Relaxed structures: VPtS3Se

In VPtS3Se, the spins of the V atoms were started parallel, alternating in sign from one plane of V to the next, or absent. The atoms, the lattice and the sizes of the moments relaxed in each state.

VPtS3Se (P3m1), spins ferromagnetic, relaxed in rev-vdW-DF2 (VASP):
{"group": "P3m1", "cell": {"a": 3.464, "c": 10.955}, "sites": [["Pt", "1b", "1/3", "2/3", 0.9946], ["S", "1a", 0, 0, 0.8767], ["S", "1c", "2/3", "1/3", 0.1126], ["S", "1c", "2/3", "1/3", 0.6314], ["Se", "1a", 0, 0, 0.3708], ["V", "1b", "1/3", "2/3", 0.514]]}

VPtS3Se (P3m1), spins alternating (0001) planes, relaxed in r2SCAN+D3(BJ) (VASP):
{"group": "P3m1", "cell": {"a": 3.455, "c": 11.118}, "sites": [["Pt", "1a", 0, 0, 0.0058], ["S", "1b", "1/3", "2/3", 0.3705], ["S", "1b", "1/3", "2/3", 0.8908], ["S", "1c", "2/3", "1/3", 0.1206], ["Se", "1c", "2/3", "1/3", 0.6264], ["V", "1a", 0, 0, 0.4859]]}

VPtS3Se (P3m1), spins alternating (0001) planes, relaxed in rev-vdW-DF2 (VASP):
{"group": "P3m1", "cell": {"a": 3.464, "c": 10.971}, "sites": [["Pt", "1a", 0, 0, 0.0055], ["S", "1b", "1/3", "2/3", 0.3687], ["S", "1b", "1/3", "2/3", 0.8877], ["S", "1c", "2/3", "1/3", 0.1233], ["Se", "1c", "2/3", "1/3", 0.6289], ["V", "1a", 0, 0, 0.4859]]}

VPtS3Se (started in P3m1), spins alternating (10-10) planes, relaxed in r2SCAN+D3(BJ) (VASP):
{"group": "Cm", "cell": {"a": 6.004, "b": 3.443, "c": 11.118, "beta": 90.11}, "sites": [["Pt", "2a", 0.3346, 0, 0.0061], ["S", "2a", 0.0025, 0, 0.1209], ["S", "2a", 0.1668, 0.5, 0.8911], ["S", "2a", 0.1692, 0.5, 0.3698], ["Se", "2a", 0.4949, 0.5, 0.6265], ["V", "2a", 0.332, 0, 0.4856]]}

VPtS3Se (started in P3m1), spins alternating (10-10) planes, relaxed in rev-vdW-DF2 (VASP):
{"group": "Cm", "cell": {"a": 5.987, "b": 3.442, "c": 11.029, "beta": 90.16}, "sites": [["Pt", "2a", 0.3341, 0, 0.0063], ["S", "2a", 0.002, 0, 0.1241], ["S", "2a", 0.1664, 0.5, 0.8882], ["S", "2a", 0.1678, 0.5, 0.3673], ["Se", "2a", 0.4969, 0.5, 0.6285], ["V", "2a", 0.3328, 0, 0.4856]]}

VPtS3Se (P3m1), no spin, relaxed in r2SCAN+D3(BJ) (VASP):
{"group": "P3m1", "cell": {"a": 3.42, "c": 11.256}, "sites": [["Pt", "1b", "1/3", "2/3", 0.9939], ["S", "1a", 0, 0, 0.8787], ["S", "1c", "2/3", "1/3", 0.1094], ["S", "1c", "2/3", "1/3", 0.63], ["Se", "1a", 0, 0, 0.375], ["V", "1b", "1/3", "2/3", 0.513]]}

VPtS3Se (P3m1), no spin, relaxed in rev-vdW-DF2 (VASP):
{"group": "P3m1", "cell": {"a": 3.431, "c": 11.119}, "sites": [["Pt", "1b", "1/3", "2/3", 0.9935], ["S", "1a", 0, 0, 0.8757], ["S", "1c", "2/3", "1/3", 0.1117], ["S", "1c", "2/3", "1/3", 0.6329], ["Se", "1a", 0, 0, 0.3722], ["V", "1b", "1/3", "2/3", 0.5139]]}
